Relaxed structures: CuInO2

Biaxial strain was applied to CuInO2 in the (10-10) plane. Positive strain is tensile. The atoms and the rest of the lattice relaxed, so that the only stress is the imposed one.

CuInO2 (R-3m), relaxed in PBE+D3(BJ) (GPAW):
{"group": "R-3m", "cell": {"a": 3.312, "c": 17.538}, "sites": [["Cu", "3a", 0, 0, 0], ["In", "3b", 0, 0, 0.5], ["O", "6c", 0, 0, 0.1057]]}

CuInO2 (R-3m), -1% biaxial strain in the (10-10) plane, relaxed in PBEsol (VASP):
{"group": "C2/m", "cell": {"a": 5.794, "b": 3.277, "c": 6.028, "beta": 108.65}, "sites": [["Cu", "2a", 0, 0, 0], ["In", "2d", 0, 0.5, 0.5], ["O", "4i", 0.1071, 0, 0.3174]]}

CuInO2 (R-3m), -0.5% biaxial strain in the (10-10) plane, relaxed in PBEsol (VASP):
{"group": "C2/m", "cell": {"a": 5.763, "b": 3.294, "c": 6.052, "beta": 108.49}, "sites": [["Cu", "2a", 0, 0, 0], ["In", "2d", 0, 0.5, 0.5], ["O", "4i", 0.1062, 0, 0.3168]]}

CuInO2 (R-3m), +0.5% biaxial strain in the (10-10) plane, relaxed in PBEsol (VASP):
{"group": "C2/m", "cell": {"a": 5.705, "b": 3.327, "c": 6.1, "beta": 108.11}, "sites": [["Cu", "2a", 0, 0, 0], ["In", "2d", 0, 0.5, 0.5], ["O", "4i", 0.1048, 0, 0.3157]]}

CuInO2 (R-3m), +1% biaxial strain in the (10-10) plane, relaxed in PBEsol (VASP):
{"group": "C2/m", "cell": {"a": 5.675, "b": 3.343, "c": 6.125, "beta": 107.96}, "sites": [["Cu", "2a", 0, 0, 0], ["In", "2d", 0, 0.5, 0.5], ["O", "4i", 0.104, 0, 0.3152]]}

CuInO2 (R-3m), +1% biaxial strain in the (10-10) plane, relaxed in PBE+D3(BJ) (GPAW):
{"group": "C2/m", "cell": {"a": 5.68, "b": 3.345, "c": 6.201, "beta": 107.8}, "sites": [["Cu", "2a", 0, 0, 0], ["In", "2d", 0, 0.5, 0.5], ["O", "4i", 0.1042, 0, 0.3162]]}

CuInO2 (R-3m), +1% biaxial strain in the (10-10) plane, relaxed in r2SCAN (VASP):
{"group": "C2/m", "cell": {"a": 5.678, "b": 3.344, "c": 6.151, "beta": 107.9}, "sites": [["Cu", "2a", 0, 0, 0], ["In", "2d", 0, 0.5, 0.5], ["O", "4i", 0.1043, 0, 0.3159]]}

CuInO2 (R-3m), +1% biaxial strain in the (10-10) plane, relaxed in LDA (SIESTA):
{"group": "C2/m", "cell": {"a": 5.633, "b": 3.322, "c": 6.089, "beta": 108.14}, "sites": [["Cu", "2a", 0, 0, 0], ["In", "2d", 0, 0.5, 0.5], ["O", "4i", 0.1029, 0, 0.3152]]}

CuInO2 (R-3m), +1% biaxial strain in the (10-10) plane, other dimensions held, relaxed in PBEsol (VASP):
{"group": "C2/m", "cell": {"a": 5.734, "b": 3.343, "c": 6.132, "beta": 108.16}, "sites": [["Cu", "2a", 0, 0, 0], ["In", "2d", 0, 0.5, 0.5], ["O", "4i", 0.1047, 0, 0.3158]]}
